Relaxed structures: CuFeO2

Biaxial strain was applied to CuFeO2 in the (001) plane. Positive strain is tensile. The atoms and the rest of the lattice relaxed, so that the only stress is the imposed one.

CuFeO2 (C2/m), -1.2% biaxial strain in the (001) plane, spin-polarized, relaxed in PBEsol (VASP):
{"group": "C2/m", "cell": {"a": 5.22, "b": 2.874, "c": 5.99, "beta": 107.42}, "sites": [["Cu", "2d", 0, 0.5, 0.5], ["Fe", "2a", 0, 0, 0], ["O", "4i", 0.1021, 0.5, 0.818]]}

CuFeO2 (C2/m), +1.2% biaxial strain in the (001) plane, spin-polarized, relaxed in PBEsol (VASP):
{"group": "C2/m", "cell": {"a": 5.347, "b": 2.944, "c": 5.931, "beta": 107.74}, "sites": [["Cu", "2d", 0, 0.5, 0.5], ["Fe", "2a", 0, 0, 0], ["O", "4i", 0.1034, 0.5, 0.8209]]}

CuFeO2 (C2/m), +2.4% biaxial strain in the (001) plane, spin-polarized, relaxed in PBEsol (VASP):
{"group": "C2/m", "cell": {"a": 5.41, "b": 2.979, "c": 5.899, "beta": 107.91}, "sites": [["Cu", "2d", 0, 0.5, 0.5], ["Fe", "2a", 0, 0, 0], ["O", "4i", 0.1041, 0.5, 0.8225]]}

CuFeO2 (C2/m), +2.4% biaxial strain in the (001) plane, other dimensions held, spin-polarized, relaxed in PBEsol (VASP):
{"group": "C2/m", "cell": {"a": 5.41, "b": 2.979, "c": 5.972, "beta": 107.89}, "sites": [["Cu", "2d", 0, 0.5, 0.5], ["Fe", "2a", 0, 0, 0], ["O", "4i", 0.1031, 0.5, 0.8211]]}
